Relaxed structures: Hg6SeTe5

In Hg6SeTe5, one Hg atom in 12 (site 3 of 4) was replaced by Cd or In. All runs used one cell of 24 atoms, in which the atoms and the lattice relaxed.

Hg6SeTe5 (P2), relaxed in r2SCAN+rVV10:
{"group": "P2", "cell": {"a": 7.786, "b": 4.556, "c": 10.194, "beta": 90.66}, "sites": [["Hg", "1b", 0, 0.6643, 0.5], ["Hg", "1d", 0.5, 0.1627, 0.5], ["Hg", "2e", 0.1543, 0.1694, 0.1601], ["Hg", "2e", 0.3305, 0.6622, 0.8356], ["Se", "1a", 0, 0.5127, 0], ["Te", "1c", 0.5, 0.0332, 0], ["Te", "2e", 0.23, 0.2374, 0.6651], ["Te", "2e", 0.2619, 0.7446, 0.3276]]}

Hg6SeTe5 (P2), relaxed in LC-ωPBE:
{"group": "P2", "cell": {"a": 7.979, "b": 4.717, "c": 10.202, "beta": 91.3}, "sites": [["Hg", "1b", 0, 0.7046, 0.5], ["Hg", "1d", 0.5, 0.2078, 0.5], ["Hg", "2e", 0.1314, 0.1406, 0.1593], ["Hg", "2e", 0.3593, 0.6428, 0.8309], ["Se", "1a", 0, 0.469, 0], ["Te", "1c", 0.5, 0.9944, 0], ["Te", "2e", 0.2435, 0.766, 0.3298], ["Te", "2e", 0.2484, 0.2628, 0.662]]}

Cd substituting for Hg (site 3 of 4) in Hg6SeTe5 (P2), 1 in 12, relaxed in r2SCAN:
24
Lattice="-8.0542 -4.7333 0.0644 7.9304 -4.5209 0.0631 -0.0619 -4.7696 10.3695" pbc="T T T"
Te -4.15 -4.606 0.106
Te 3.885 -4.506 0.075
Se -0.079 -2.347 0.063
Se -0.176 -6.96 0.153
Hg 1.13 -3.89 1.7
Cd 1.359 -8.306 1.79
Hg -2.804 -6.259 1.808
Hg 5.168 -6.191 1.776
Te -6.08 -5.952 3.429
Te 1.931 -5.852 3.407
Te -2.029 -8.213 3.525
Te -1.97 -3.586 3.464
Hg 3.882 -8.5 5.235
Hg -0.101 -6.225 5.19
Hg -0.146 -10.736 5.289
Hg -4.023 -8.44 5.349
Te 1.781 -8.2 6.937
Te -6.206 -8.318 6.956
Te -2.101 -5.871 6.998
Te -2.188 -10.512 7.064
Hg 2.581 -6.298 8.679
Hg 2.543 -10.953 8.764
Hg -1.199 -8.704 8.784
Hg 6.766 -8.574 8.81

Cd substituting for Hg (site 3 of 4) in Hg6SeTe5 (P2), 1 in 12, relaxed in PBEsol:
24
Lattice="-7.722 -4.5223 0.0236 7.6964 -4.4778 0.0226 -0.0124 -4.5514 10.0939" pbc="T T T"
Te -3.896 -4.33 0.027
Se -0.024 -2.153 0.016
Se -0.048 -6.644 0.053
Hg 1.301 -3.655 1.646
Cd 1.462 -8.031 1.673
Hg -2.478 -5.988 1.678
Hg 5.208 -5.99 1.661
Te -5.692 -5.718 3.318
Te 2.047 -5.686 3.322
Te -1.765 -8.001 3.375
Te -1.741 -3.495 3.358
Hg -0.042 -10.598 5.093
Hg 3.835 -8.421 5.058
Hg -3.832 -8.321 5.139
Hg -0.023 -6.161 5.053
Te 1.706 -8.02 6.741
Te -2.12 -10.227 6.83
Te -6.024 -8.045 6.751
Te -2.082 -5.716 6.801
Hg 2.356 -10.531 8.508
Hg -1.243 -8.243 8.461
Hg 6.433 -8.215 8.501
Hg 2.38 -6.018 8.466
Te 3.811 -8.86 10.106

Cd substituting for Hg (site 3 of 4) in Hg6SeTe5 (P2), 1 in 12, relaxed in LC-ωPBE:
24
Lattice="-8.2985 -4.8631 0.053 7.9156 -4.2083 0.2223 -0.0832 -4.8427 10.3492" pbc="T T T"
Te -4.414 -4.715 0.173
Se -0.279 -2.382 0.172
Se -0.509 -6.909 0.317
Te 3.719 -4.372 0.252
Hg -2.865 -6.2 1.824
Hg 1.182 -3.676 1.821
Cd 1.13 -8.152 1.911
Hg 5.192 -5.881 1.92
Te -6.412 -6.118 3.376
Te 1.714 -5.785 3.444
Te -2.164 -3.68 3.391
Te -2.361 -8.208 3.543
Hg -4.317 -8.394 5.294
Hg -0.192 -6.068 5.253
Hg -0.392 -10.567 5.406
Hg 3.824 -8.14 5.393
Te -6.366 -8.393 6.957
Te 1.738 -8.06 7.011
Te -2.171 -5.899 6.993
Te -2.373 -10.435 7.143
Hg 2.659 -6.282 8.712
Hg 2.511 -10.833 8.868
Hg -1.36 -8.792 8.918
Hg 6.697 -8.412 8.98

In substituting for Hg (site 3 of 4) in Hg6SeTe5 (P2), 1 in 12, relaxed in r2SCAN:
24
Lattice="-8.007 -4.7998 0.1173 7.7563 -4.368 0.0937 -0.1398 -4.8216 10.5322" pbc="T T T"
Te 3.772 -4.411 0.121
Se -0.153 -2.317 0.139
Te -4.319 -4.621 0.288
Hg 1.17 -3.859 1.724
Hg -2.738 -6.257 1.843
Hg 5.055 -6.085 1.855
In 0.863 -8.296 2.043
Te -1.916 -8.268 3.518
Te 1.842 -5.873 3.48
Te -1.961 -3.642 3.548
Te -5.966 -6.166 3.625
Hg -4.186 -8.229 5.263
Hg -0.174 -6.252 5.315
Hg -0.241 -10.817 5.527
Hg 3.803 -8.365 5.455
Te 1.636 -8.163 7.092
Te -2.19 -5.923 7.123
Te -2.37 -10.419 7.198
Te -6.28 -8.442 7.186
Hg 6.568 -8.302 8.748
Hg 2.396 -6.256 8.855
Hg 2.341 -10.925 8.995
Hg -1.327 -8.733 9.008
Se -0.422 -11.601 10.647

In substituting for Hg (site 3 of 4) in Hg6SeTe5 (P2), 1 in 12, relaxed in PBEsol:
24
Lattice="-7.6524 -4.546 0.0546 7.545 -4.3576 0.0415 -0.061 -4.5571 10.2519" pbc="T T T"
Se -0.059 -2.128 0.065
Te -3.989 -4.304 0.151
Hg 1.302 -3.655 1.649
Hg -2.457 -5.974 1.736
Hg 5.061 -5.913 1.726
In 1.063 -8.035 1.854
Te -1.646 -8.03 3.383
Te 2.017 -5.681 3.373
Te -1.717 -3.521 3.434
Te -5.495 -5.896 3.503
Hg -0.062 -6.095 5.15
Hg -0.114 -10.517 5.231
Hg 3.759 -8.253 5.221
Hg -3.913 -8.045 5.155
Te -2.267 -10.089 6.905
Te 1.601 -7.963 6.879
Te -2.133 -5.756 6.921
Te -6.106 -8.097 6.969
Hg 6.28 -7.999 8.483
Hg 2.272 -5.971 8.623
Hg 2.28 -10.456 8.654
Hg -1.297 -8.279 8.688
Se -0.214 -11.003 10.261
Te 3.707 -8.774 10.26

In substituting for Hg (site 3 of 4) in Hg6SeTe5 (P2), 1 in 12, relaxed in r2SCAN+rVV10:
24
Lattice="-7.7727 -4.6334 0.0887 7.613 -4.3564 0.0582 -0.0984 -4.657 10.4024" pbc="T T T"
Se -0.098 -2.192 0.091
Te -4.116 -4.419 0.218
Hg 1.235 -3.738 1.676
Hg -2.574 -6.077 1.793
Hg 5.046 -5.975 1.776
In 0.986 -8.121 1.941
Te -1.742 -8.105 3.45
Te 1.937 -5.743 3.429
Te -1.818 -3.556 3.497
Te -5.681 -5.976 3.573
Hg -3.998 -8.092 5.226
Hg -0.112 -6.144 5.236
Hg 3.76 -8.294 5.329
Hg -0.173 -10.626 5.377
Te 1.607 -8.024 6.989
Te -2.153 -5.812 7.032
Te -2.308 -10.204 7.064
Te -6.155 -8.21 7.083
Hg 6.392 -8.127 8.632
Hg 2.325 -6.08 8.742
Hg 2.307 -10.616 8.811
Hg -1.3 -8.453 8.855
Se -0.291 -11.227 10.465
Te 3.666 -8.941 10.455
